MgCdHg2Se4 (P4mm)

MgCdHg2Se4 was built from MgCdHg2S4 (P4mm; itself made from CdS by substitution) by replacing S by Se.

The geometry is from r2SCAN (VASP, 450 eV cutoff) under symmetry constraints. Single-point runs followed with the hybrid HSE06 (VASP). Values from PBEsol (VASP) follow a separate relaxation.

Computing times, on virtual CPUs of a shared AMD EPYC server
Method | k-points | One run
r2SCAN (VASP) | 10×10×3 | not given
r2SCAN (GPAW) | 10×10×3 | 4 min on 6 CPUs
PBEsol (VASP) | 10×10×3 | not given
HSE06 (VASP) | 10×10×4 | not given
One run is the wall time to compute the 8-atom cell from scratch, at fixed geometry with those k-points, plus any analysis of its bands, orbitals and charges, which differs between methods. HSE06 (VASP) takes its exact exchange from every second k-point along each axis.

A machine-learned potential finds that this structure, once disturbed, distorts and gains at least 29 meV per atom. HSE06 tends to make a metal's bands too wide and its moments too large, so a GGA is often nearer to measurement. The density of states is a broadened average over interpolated bands, and can be 20% or more from the value at the Fermi level itself.

The crystal is tetragonal (P4mm). Its primitive cell in JSON:
{"lattice_angstrom": [[3.9661, 0.0, 0.0], [0.0, 3.9661, 0.0], [0.0, 0.0, 11.7185]], "species": ["Mg", "Se", "Se", "Se", "Se", "Cd", "Hg", "Hg"], "fractional": [[0.0, 0.0, 0.0036], [0.0, 0.0, 0.7633], [0.5, 0.5, 0.4931], [0.0, 0.0, 0.2369], [0.5, 0.5, 0.0041], [0.5, 0.5, 0.246], [0.5, 0.5, 0.7557], [0.0, 0.0, 0.4974]]}

Formation energy (eV/atom): r2SCAN gives −0.548, PBEsol gives −0.458
Volume per atom (Å³): r2SCAN gives 23.04, PBEsol gives 22.36
Density of states at E_F (states/eV per atom): r2SCAN gives 0.36, HSE06 gives 0.20, PBEsol gives 0.40

It has no band gap in r2SCAN, and the states at the Fermi level are mainly Se p. It has none in HSE06 either.

At 0 K, the machine-learned potential PET-MAD-S 1.6 finds it unstable, with imaginary vibration in a supercell of 32 atoms (down to 120i cm⁻¹).